Relaxed structures: TiFeH2

In TiFeH2, every Ti atom was replaced by Ge or Zr. Each began in the structure of TiFeH2, and the atoms and the lattice relaxed within its symmetry.

TiFeH2 (Cmmm), spin-polarized, relaxed in PBE (GPAW):
{"group": "Cmmm", "cell": {"a": 6.161, "b": 7.029, "c": 2.81}, "sites": [["Fe", "4g", 0.2103, 0, 0], ["H", "2b", 0, 0.5, 0], ["H", "2d", 0, 0, 0.5], ["H", "4e", 0.25, 0.25, 0], ["Ti", "4j", 0, 0.2799, 0.5]]}

ZrFeH2 (Cmmm), held on the lattice of TiFeH2, spin-polarized, relaxed in PBE (GPAW):
{"group": "Cmmm", "cell": {"a": 6.161, "b": 7.029, "c": 2.81}, "sites": [["Fe", "4g", 0.2067, 0.5, 0], ["H", "2a", 0, 0, 0], ["H", "2c", 0, 0.5, 0.5], ["H", "4e", 0.25, 0.25, 0], ["Zr", "4j", 0, 0.2196, 0.5]]}
